Relaxed structures: Ta3Nb3AsP5

A uniaxial stress strained Ta3Nb3AsP5 along [001]. Positive strain is tensile. Indices refer to the conventional cell of the ordered crystal (Cm). The atoms and the rest of the lattice relaxed, so that the only stress is the imposed one.

Ta3Nb3AsP5 (Cm), -1.2% uniaxial strain along [001], relaxed in PBEsol (VASP):
{"group": "Cm", "cell": {"a": 11.839, "b": 3.353, "c": 9.881, "beta": 106.11}, "sites": [["As", "2a", 0.4163, 0.5, 0.6386], ["Nb", "2a", 0.0018, 0.5, 0.4951], ["Nb", "2a", 0.2444, 0, 0.582], ["Nb", "2a", 0.2517, 0, 0.2496], ["P", "2a", 0.1652, 0.5, 0.7229], ["P", "2a", 0.1686, 0.5, 0.3872], ["P", "2a", 0.1691, 0.5, 0.0575], ["P", "2a", 0.4165, 0.5, 0.9739], ["P", "2a", 0.4181, 0.5, 0.3045], ["Ta", "2a", 0.0004, 0.5, 0.1667], ["Ta", "2a", 0.0019, 0.5, 0.8398], ["Ta", "2a", 0.2501, 0, 0.9168]]}

Ta3Nb3AsP5 (Cm), -2.4% uniaxial strain along [001], relaxed in PBEsol (VASP):
{"group": "Cm", "cell": {"a": 11.87, "b": 3.369, "c": 9.761, "beta": 105.9}, "sites": [["As", "2a", 0.4157, 0.5, 0.6382], ["Nb", "2a", 0.0018, 0.5, 0.4951], ["Nb", "2a", 0.2449, 0, 0.5822], ["Nb", "2a", 0.2521, 0, 0.2499], ["P", "2a", 0.1653, 0.5, 0.723], ["P", "2a", 0.1687, 0.5, 0.3872], ["P", "2a", 0.1692, 0.5, 0.0576], ["P", "2a", 0.4161, 0.5, 0.9737], ["P", "2a", 0.4177, 0.5, 0.3044], ["Ta", "2a", 0.0004, 0.5, 0.1667], ["Ta", "2a", 0.0017, 0.5, 0.8397], ["Ta", "2a", 0.2506, 0, 0.9171]]}

Ta3Nb3AsP5 (Cm), -3.6% uniaxial strain along [001], relaxed in PBEsol (VASP):
{"group": "Cm", "cell": {"a": 11.909, "b": 3.383, "c": 9.641, "beta": 105.67}, "sites": [["As", "2a", 0.4151, 0.5, 0.6379], ["Nb", "2a", 0.0017, 0.5, 0.4951], ["Nb", "2a", 0.2454, 0, 0.5824], ["Nb", "2a", 0.2527, 0, 0.2501], ["P", "2a", 0.1654, 0.5, 0.7231], ["P", "2a", 0.1688, 0.5, 0.3872], ["P", "2a", 0.1693, 0.5, 0.0577], ["P", "2a", 0.4157, 0.5, 0.9735], ["P", "2a", 0.4173, 0.5, 0.3043], ["Ta", "2a", 0.0002, 0.5, 0.1666], ["Ta", "2a", 0.0015, 0.5, 0.8395], ["Ta", "2a", 0.251, 0, 0.9173]]}

Ta3Nb3AsP5 (Cm), -3.6% uniaxial strain along [001], other dimensions held, relaxed in PBEsol (VASP):
{"group": "Cm", "cell": {"a": 11.784, "b": 3.336, "c": 9.641, "beta": 105.76}, "sites": [["As", "2a", 0.4155, 0.5, 0.6382], ["Nb", "2a", 0.0018, 0.5, 0.4952], ["Nb", "2a", 0.2451, 0, 0.5821], ["Nb", "2a", 0.2523, 0, 0.25], ["P", "2a", 0.1653, 0.5, 0.7228], ["P", "2a", 0.1687, 0.5, 0.3872], ["P", "2a", 0.1693, 0.5, 0.0577], ["P", "2a", 0.4159, 0.5, 0.9737], ["P", "2a", 0.4174, 0.5, 0.3045], ["Ta", "2a", 0.0005, 0.5, 0.1668], ["Ta", "2a", 0.0018, 0.5, 0.8397], ["Ta", "2a", 0.2507, 0, 0.9169]]}
